Relaxed structures: EuZn

One point defect at a time was put into EuZn: Eu-on-Zn antisite; Eu vacancy. The perfect cell has 32 atoms. Its lattice was held, and the atoms relaxed.

EuZn (P4/mmm), spin-polarized, relaxed in PBEsol:
{"group": "P4/mmm", "cell": {"a": 3.643, "c": 3.664}, "sites": [["Eu", "1a", 0, 0, 0], ["Zn", "1d", 0.5, 0.5, 0.5]]}

EuZn (P4/mmm), spin-polarized, relaxed in r2SCAN:
{"group": "P4/mmm", "cell": {"a": 3.719, "c": 3.743}, "sites": [["Eu", "1a", 0, 0, 0], ["Zn", "1d", 0.5, 0.5, 0.5]]}

A neutral Eu-on-Zn antisite in EuZn (P4/mmm), 32-atom cell, spin-polarized, relaxed in PBEsol:
{"group": "I4mm", "cell": {"a": 10.305, "c": 14.654}, "sites": [["Eu", "2a", 0, 0, 0.1233], ["Eu", "8d", 0, 0.2467, 0.5015], ["Eu", "8d", 0, 0.2479, 0.7487], ["Eu", "8d", 0, 0.2616, 0.9939], ["Eu", "8d", 0, 0.263, 0.2564], ["Zn", "2a", 0, 0, 0.3644], ["Zn", "2a", 0, 0, 0.6259], ["Zn", "2a", 0, 0, 0.8825], ["Zn", "4b", 0, 0.5, 0.1242], ["Zn", "4b", 0, 0.5, 0.3761], ["Zn", "8c", 0.2407, 0.2407, 0.1253], ["Zn", "8c", 0.2499, 0.2499, 0.375]]}

A neutral Eu-on-Zn antisite in EuZn (P4/mmm), 32-atom cell, spin-polarized, relaxed in r2SCAN:
{"group": "I4mm", "cell": {"a": 10.52, "c": 14.974}, "sites": [["Eu", "2a", 0, 0, 0.1213], ["Eu", "8d", 0, 0.2459, 0.5017], ["Eu", "8d", 0, 0.2476, 0.7485], ["Eu", "8d", 0, 0.2634, 0.9933], ["Eu", "8d", 0, 0.2647, 0.2575], ["Zn", "2a", 0, 0, 0.362], ["Zn", "2a", 0, 0, 0.6268], ["Zn", "2a", 0, 0, 0.8829], ["Zn", "4b", 0, 0.5, 0.1241], ["Zn", "4b", 0, 0.5, 0.3764], ["Zn", "8c", 0.2396, 0.2396, 0.1252], ["Zn", "8c", 0.2498, 0.2498, 0.3753]]}

A neutral Eu vacancy in EuZn (P4/mmm), 32-atom cell, spin-polarized, relaxed in PBEsol:
{"group": "I4/mmm", "cell": {"a": 10.305, "c": 14.654}, "sites": [["Eu", "2b", 0, 0, 0.5], ["Eu", "4c", 0, 0.5, 0], ["Eu", "4d", 0, 0.5, 0.25], ["Eu", "4e", 0, 0, 0.2456], ["Eu", "8f", 0.25, 0.25, 0.25], ["Eu", "8h", 0.2451, 0.2451, 0], ["Zn", "16n", 0, 0.2479, 0.3764], ["Zn", "16n", 0, 0.2496, 0.1251]]}

A neutral Eu vacancy in EuZn (P4/mmm), 32-atom cell, spin-polarized, relaxed in r2SCAN:
{"group": "I4/mmm", "cell": {"a": 10.52, "c": 14.974}, "sites": [["Eu", "2b", 0, 0, 0.5], ["Eu", "4c", 0, 0.5, 0], ["Eu", "4d", 0, 0.5, 0.25], ["Eu", "4e", 0, 0, 0.2437], ["Eu", "8f", 0.25, 0.25, 0.25], ["Eu", "8h", 0.2432, 0.2432, 0], ["Zn", "16n", 0, 0.2483, 0.3765], ["Zn", "16n", 0, 0.2538, 0.1273]]}
